Monoclinic Na5InF8 from first principles

Na5InF8 was derived from Ag5InF8 (C2/m) by replacing Ag by Na.

The geometry is from HSE06 (VASP, 520 eV cutoff) under symmetry constraints. Values from r2SCAN (VASP), the machine-learned potential PET-MAD-S 1.6 and PBEsol (GPAW) follow a separate relaxation.

Computing times, on virtual CPUs of a shared Intel Xeon server
Method | k-points | One run
HSE06 (VASP) | 2×2×2 | not given
PBEsol (GPAW) | 5×5×5 | 3.2 min on 2 CPUs
r2SCAN (VASP) | 5×5×5 | not given
HSE06+BSE (VASP) | 4×4×4 | not given
PET-MAD-S 1.6 | n/a | under 1 s on 1 CPU
One run is the wall time to compute the 14-atom cell from scratch, at fixed geometry with those k-points, plus any analysis of its bands, orbitals and charges, which differs between methods. Semilocal runs correct the energies, forces and stresses of HSE06 (VASP) for a coarse k-mesh, and a single run's time leaves them out. The time of a method with +BSE in its name includes its semilocal bands and screening, but not the run whose gap it borrows.

The cell's proportions changed by 33% as it relaxed. To within 0.02 Å, the relaxed crystal has the higher symmetry R-3m. In a test of crystals so near a higher symmetry, about one in twenty had stopped over 1 meV per atom short of its minimum. The HSE06 k-mesh is coarse, which can put its gap about 0.1 eV off.

The crystal is monoclinic, C2/m (No. 12), with a = 11.447 Å, b = 6.611 Å, c = 6.762 Å, β = 124.3°. Its sites are F 4i (0.2212, 0, 0.724), 4i (0.2339, 0, 0.202), 8j (0.0013, 0.220, 0.724); Na 2a (0, 0, 0), 4e (1/4, 1/4, 0), 4i (0.3630, 0, 0.589); In 2c (0, 0, 1/2). In has 6 F at 2.09 Å.

At 0 K, PET-MAD-S 1.6 finds no imaginary vibration at the zone centre.

Property | HSE06 | r2SCAN | PET-MAD-S 1.6 | PBEsol
Band gap (eV) | 6.71 | 5.31 | n/a | 4.56
Formation energy (eV/atom) | −2.798 | −2.935 | −2.933 | −2.659
Volume per atom (Å³) | 15.09 | 14.56 | 14.67 | 15.00
Bulk modulus (GPa) | n/a | n/a | 41 | n/a
Harmonic-mean electron mass (m_e) | n/a | 0.652 | n/a | 0.643

In HSE06 the gap is direct; the valence edge is mainly F p. Excitons were added by the Bethe-Salpeter equation (HSE06+BSE, in VASP), on PBEsol bands moved rigidly to the gap of HSE06. In tests, such excitons' binding energies lay up to 35% above those of published calculations. The ions are held still. In a polar crystal their screening weakens the real binding, at times severalfold if it is well under 1 eV. The equation's k-mesh and limited bands can put its refractive index 5% off, or 10% near the absorption edge. HSE06's gap is often 1 to 3 eV too narrow in a wide-gap crystal, and about 1 eV in a thin film, which puts the excitons too low by as much, and an index up to 15% too high. In HSE06+BSE, the lowest direct exciton's binding energy is 1.81 eV, the lowest bright exciton's energy is 5.03 eV and the mean refractive index at 589 nm is 1.42. The binding energy counts from the smallest direct gap, and that exciton is dark or weak.